Relaxed structures: Ga2AlAsSb2

In Ga2AlAsSb2, a fraction x of the Al atoms was replaced by In. Every composition used one cell of 12 atoms with 2 of these sites, and the atoms and the lattice relaxed.

Ga2AlAsSb2 (started in Imm2), relaxed in r2SCAN-L (VASP):
{"group": "C2", "cell": {"a": 5.999, "b": 17.95, "c": 4.237, "beta": 134.9}, "sites": [["Al", "2a", 0, 0.008, 0], ["As", "2b", 0, 0.0827, 0.5], ["Ga", "2a", 0, 0.3331, 0], ["Ga", "2a", 0, 0.6593, 0], ["Sb", "2b", 0, 0.4205, 0.5], ["Sb", "2b", 0, 0.7464, 0.5]]}

Ga2AlAsSb2 (Imm2), relaxed in r2SCAN+rVV10+SOC (our DFT code):
{"group": "Imm2", "cell": {"a": 4.22, "b": 4.225, "c": 17.864}, "sites": [["Al", "2a", 0, 0, 0.0082], ["As", "2b", 0, 0.5, 0.5832], ["Ga", "2a", 0, 0, 0.333], ["Ga", "2a", 0, 0, 0.6594], ["Sb", "2b", 0, 0.5, 0.2463], ["Sb", "2b", 0, 0.5, 0.92]]}

Ga2AlAsSb2 (Imm2), relaxed in HISS (our DFT code):
{"group": "Imm2", "cell": {"a": 4.213, "b": 4.216, "c": 17.856}, "sites": [["Al", "2a", 0, 0, 0.008], ["As", "2b", 0, 0.5, 0.5833], ["Ga", "2a", 0, 0, 0.333], ["Ga", "2a", 0, 0, 0.6596], ["Sb", "2b", 0, 0.5, 0.2464], ["Sb", "2b", 0, 0.5, 0.9198]]}

Ga2AlAsSb2 (Imm2), relaxed in HSE06 (our DFT code):
{"group": "Imm2", "cell": {"a": 4.238, "b": 4.244, "c": 17.963}, "sites": [["Al", "2b", 0, 0.5, 0.0079], ["As", "2a", 0, 0, 0.583], ["Ga", "2b", 0, 0.5, 0.3332], ["Ga", "2b", 0, 0.5, 0.6594], ["Sb", "2a", 0, 0, 0.2464], ["Sb", "2a", 0, 0, 0.9202]]}

Ga4AlInAs2Sb4 (C2), relaxed in PBEsol (our DFT code):
{"group": "C2", "cell": {"a": 6.038, "b": 18.11, "c": 6.04, "beta": 90.15}, "sites": [["Al", "2b", 0, 0.5095, 0.5], ["As", "4c", 0.2414, 0.5871, 0.26], ["Ga", "2a", 0, 0.3328, 0], ["Ga", "2a", 0, 0.6601, 0], ["Ga", "2b", 0, 0.1622, 0.5], ["Ga", "2b", 0, 0.8302, 0.5], ["In", "2a", 0, 0.0067, 0], ["Sb", "4c", 0.24, 0.416, 0.7375], ["Sb", "4c", 0.2497, 0.2461, 0.2451]]}

Ga4AlInAs2Sb4 (C2), relaxed in r2SCAN-L (VASP):
{"group": "C2", "cell": {"a": 6.07, "b": 18.192, "c": 6.071, "beta": 90.01}, "sites": [["Al", "2b", 0, 0.5084, 0.5], ["As", "4c", 0.2392, 0.5868, 0.2616], ["Ga", "2a", 0, 0.3325, 0], ["Ga", "2a", 0, 0.6607, 0], ["Ga", "2b", 0, 0.1621, 0.5], ["Ga", "2b", 0, 0.8306, 0.5], ["In", "2a", 0, 0.007, 0], ["Sb", "4c", 0.2399, 0.4162, 0.7381], ["Sb", "4c", 0.2495, 0.2463, 0.2455]]}

Ga4AlInAs2Sb4 (C2), relaxed in r2SCAN+rVV10+SOC (our DFT code):
{"group": "C2", "cell": {"a": 6.032, "b": 18.078, "c": 6.031, "beta": 90.06}, "sites": [["Al", "2b", 0, 0.5092, 0.5], ["As", "4c", 0.2407, 0.5872, 0.2605], ["Ga", "2a", 0, 0.3327, 0], ["Ga", "2a", 0, 0.6602, 0], ["Ga", "2b", 0, 0.1622, 0.5], ["Ga", "2b", 0, 0.83, 0.5], ["In", "2a", 0, 0.0068, 0], ["Sb", "4c", 0.2402, 0.4161, 0.7377], ["Sb", "4c", 0.2496, 0.2462, 0.245]]}

Ga4AlInAs2Sb4 (C2), relaxed in HISS (our DFT code):
{"group": "C2", "cell": {"a": 6.019, "b": 18.07, "c": 6.019, "beta": 90.1}, "sites": [["Al", "2b", 0, 0.509, 0.5], ["As", "4c", 0.2413, 0.587, 0.2598], ["Ga", "2a", 0, 0.3326, 0], ["Ga", "2a", 0, 0.6604, 0], ["Ga", "2b", 0, 0.1622, 0.5], ["Ga", "2b", 0, 0.8304, 0.5], ["In", "2a", 0, 0.0067, 0], ["Sb", "4c", 0.2405, 0.4161, 0.7384], ["Sb", "4c", 0.2497, 0.2463, 0.2456]]}

Ga4AlInAs2Sb4 (C2), relaxed in HSE06 (our DFT code):
{"group": "C2", "cell": {"a": 6.06, "b": 18.181, "c": 6.06, "beta": 90.07}, "sites": [["Al", "2b", 0, 0.509, 0.5], ["As", "4c", 0.2408, 0.5868, 0.2603], ["Ga", "2a", 0, 0.3327, 0], ["Ga", "2a", 0, 0.6603, 0], ["Ga", "2b", 0, 0.1621, 0.5], ["Ga", "2b", 0, 0.8304, 0.5], ["In", "2a", 0, 0.0066, 0], ["Sb", "4c", 0.2401, 0.4163, 0.738], ["Sb", "4c", 0.2497, 0.2463, 0.2454]]}

Ga4AlInAs2Sb4 (C2), relaxed in LDA (CP2K):
{"group": "C2", "cell": {"a": 5.99, "b": 17.949, "c": 5.991, "beta": 90.1}, "sites": [["Al", "2b", 0, 0.5089, 0.5], ["As", "4c", 0.2409, 0.5871, 0.2604], ["Ga", "2a", 0, 0.3327, 0], ["Ga", "2a", 0, 0.6605, 0], ["Ga", "2b", 0, 0.1624, 0.5], ["Ga", "2b", 0, 0.8302, 0.5], ["In", "2a", 0, 0.0067, 0], ["Sb", "4c", 0.2401, 0.416, 0.7378], ["Sb", "4c", 0.2497, 0.2463, 0.2452]]}

Ga2InAsSb2 (Imm2), relaxed in r2SCAN (our DFT code):
{"group": "Imm2", "cell": {"a": 4.314, "b": 4.338, "c": 18.443}, "sites": [["As", "2a", 0, 0, 0.9089], ["Ga", "2b", 0, 0.5, 0.3367], ["Ga", "2b", 0, 0.5, 0.6703], ["In", "2b", 0, 0.5, 0.992], ["Sb", "2a", 0, 0, 0.254], ["Sb", "2a", 0, 0, 0.5881]]}

Ga2InAsSb2 (started in Imm2), relaxed in r2SCAN-L (VASP):
{"group": "C2", "cell": {"a": 6.127, "b": 18.501, "c": 4.328, "beta": 134.81}, "sites": [["As", "2b", 0, 0.5913, 0.5], ["Ga", "2a", 0, 0.3296, 0], ["Ga", "2a", 0, 0.6632, 0], ["In", "2a", 0, 0.0079, 0], ["Sb", "2b", 0, 0.2461, 0.5], ["Sb", "2b", 0, 0.9119, 0.5]]}

Ga2InAsSb2 (Imm2), relaxed in r2SCAN+rVV10+SOC (our DFT code):
{"group": "Imm2", "cell": {"a": 4.294, "b": 4.317, "c": 18.355}, "sites": [["As", "2a", 0, 0, 0.9088], ["Ga", "2b", 0, 0.5, 0.3368], ["Ga", "2b", 0, 0.5, 0.6704], ["In", "2b", 0, 0.5, 0.9919], ["Sb", "2a", 0, 0, 0.254], ["Sb", "2a", 0, 0, 0.5881]]}

Ga2InAsSb2 (Imm2), relaxed in HISS (our DFT code):
{"group": "Imm2", "cell": {"a": 4.286, "b": 4.306, "c": 18.319}, "sites": [["As", "2b", 0, 0.5, 0.9092], ["Ga", "2a", 0, 0, 0.3368], ["Ga", "2a", 0, 0, 0.6702], ["In", "2a", 0, 0, 0.9923], ["Sb", "2b", 0, 0.5, 0.2538], ["Sb", "2b", 0, 0.5, 0.5877]]}

Ga2InAsSb2 (Imm2), relaxed in HSE06 (our DFT code):
{"group": "Imm2", "cell": {"a": 4.321, "b": 4.332, "c": 18.423}, "sites": [["As", "2a", 0, 0, 0.9091], ["Ga", "2b", 0, 0.5, 0.3368], ["Ga", "2b", 0, 0.5, 0.6703], ["In", "2b", 0, 0.5, 0.9925], ["Sb", "2a", 0, 0, 0.2537], ["Sb", "2a", 0, 0, 0.5877]]}

Ga2InAsSb2 (Imm2), relaxed in LDA (CP2K):
{"group": "Imm2", "cell": {"a": 4.266, "b": 4.288, "c": 18.209}, "sites": [["As", "2b", 0, 0.5, 0.909], ["Ga", "2a", 0, 0, 0.3366], ["Ga", "2a", 0, 0, 0.6703], ["In", "2a", 0, 0, 0.9923], ["Sb", "2b", 0, 0.5, 0.2539], ["Sb", "2b", 0, 0.5, 0.588]]}
